Tetragonal Mn2Fe4Ga2C from first principles

The starting structure is a calculated one, made by putting other elements into a structure from the Materials Project or the Crystallography Open Database and relaxing it with the learned potential PET-OMat.

How was it computed?
r2SCAN: meta-GGA DFT (our DFT code), gave the structure
PBEsol: plane-wave DFT (our DFT code), relaxed for itself

Computing times, on virtual CPUs of a shared AMD EPYC server
Method | k-points | One run
r2SCAN (our DFT code) | 9×9×5 | 71 s on 1 CPU
r2SCAN (VASP) | 9×9×5 | not given
PBEsol (our DFT code) | 9×9×5 | 52 s on 1 CPU
r2SCAN+rVV10 (our DFT code) | 9×9×5 | 54 s on 1 CPU
r2SCAN+SOC (VASP) | 9×9×5 | not given
HSE06 (our DFT code) | 9×9×5 | 59 s on 16 CPUs
PBEsol+DMFT (w2dynamics) | 8×8×6 | not given
One run is the wall time to compute the 9-atom cell from scratch, at fixed geometry with those k-points, plus any analysis of its bands, orbitals and charges, which differs between methods. DMFT's k-points and times are for primitive cells, which can have fewer atoms, and one run covers its bands and all the iterations of its loop.

r2SCAN tends to overstate a metal's moments. The formation energy's elemental references include diamond-cubic C and antiferromagnetic fcc Mn. The density of states is a broadened average over interpolated bands, and can be 20% or more from the value at the Fermi level itself. Bulk Mn2Fe4Ga2C was computed with parallel spins. At its relaxed geometry under PBEsol, the lower of two antiparallel starts ends about 40 meV per magnetic atom higher, and no other order was tried. That test may not hold for r2SCAN, which finds much larger moments.

Where are the atoms?
{"space_group": "P4/mmm (No. 123)", "abc_angstrom": [4.004, 4.004, 6.766], "angles": [90, 90, 90], "sites": [["C", "1b", 0, 0, 0.5], ["Mn", "2e", 0, 0.5, 0.5], ["Fe", "2f", 0, 0.5, 0], ["Fe", "2g", 0, 0, 0.2153], ["Ga", "2h", 0.5, 0.5, 0.2348]]}

What does the calculation predict?
Method | Formation energy (eV/atom) | Bulk modulus (GPa) | Density of states within 0.4 eV of E_F (states/eV per atom) | Shear modulus (GPa)
r2SCAN | −0.112 | n/a | 0.55 | n/a
PBEsol | −0.159 | 193 | 0.74 | 88

The hybrid HSE06 in our DFT code disagrees on the bulk modulus, giving 101 GPa. LDA in the program GPAW has no result, as it didn't converge within the allowed steps.

What is known of its stability?
At 0 K, PBEsol finds no imaginary vibration at the zone centre, though the machine-learned potential SevenNet-0 finds it unstable, with imaginary vibration in a supercell of 72 atoms (down to 32i cm⁻¹).